Tetragonal CdBeSSe from first principles

This crystal was derived from CdZnSSe (P-4m2; itself made from CdZnSe2 by substitution) by replacing Zn by Be.

Our DFT code relaxed the cell in r2SCAN, with our DFT code's soft PAW datasets, plane waves to 500 eV, Gaussian smearing of 0.02 eV. That geometry also served for G0W0@r2SCAN (VASP). A copy was also relaxed with PBEsol (our DFT code).

Computing times, on virtual CPUs of a shared Intel Xeon server
Method | k-points | One run
r2SCAN (our DFT code) | 7×7×3 | 1.8 min on 1 CPU
PBEsol (our DFT code) | 7×7×3 | 53 s on 1 CPU
r2SCAN+D4 (our DFT code) | 7×7×3 | 58 s on 1 CPU
TASK (GPAW) | 7×7×3 | not given
HSE06 (our DFT code) | 4×4×2 | 3.5 min on 1 CPU
CAM-B3LYP (VASP) | 4×4×2 | not given
G0W0@r2SCAN (VASP) | 4×4×1 | not given
evGW0@r2SCAN (VASP) | 4×4×1 | not given
One run is the wall time to compute the 8-atom cell from scratch, at fixed geometry with those k-points, plus any analysis of its bands, orbitals and charges, which differs between methods.

The G0W0@r2SCAN gap is rough, as its basis and k-mesh aren't fully converged. The formation energy's elemental references include the S8 molecule.

data_CdBeSSe
_symmetry_space_group_name_H-M 'P-4m2'
_symmetry_Int_Tables_number 115
_cell_length_a 3.814
_cell_length_b 3.814
_cell_length_c 11.471
_cell_angle_alpha 90
_cell_angle_beta 90
_cell_angle_gamma 90
loop_
_atom_site_label
_atom_site_fract_x
_atom_site_fract_y
_atom_site_fract_z
S1 0 0.5 0.0942
Be1 0.5 0.5 0
Be2 0.5 0.5 0.5
Se1 0.5 0 0.3937
Cd1 0 0 0.2378

Cd has 2 S at 2.52 and 2 Se at 2.61 Å.

Property | r2SCAN | G0W0@r2SCAN | PBEsol
Band gap (eV) | 2.22 | 3.01 | 1.68
Formation energy (eV/atom) | −0.849 | n/a | −0.698
Volume per atom (Å³) | 20.86 | n/a | 20.37
Mean static permittivity | 9.4 | n/a | 9.8
Bulk modulus (GPa) | n/a | n/a | 70
Harmonic-mean electron mass (m_e) | 0.206 | n/a | 0.179

In r2SCAN the gap is direct; the valence edge is mainly Se p. The self-consistent evGW0@r2SCAN in the program VASP gives a band gap of 3.12 eV. CAM-B3LYP typically makes a semiconductor's gap 2.5 eV too wide. The hybrid CAM-B3LYP in the program VASP disagrees on the band gap, giving 5.51 eV.

At 0 K, r2SCAN finds no imaginary vibration at the zone centre.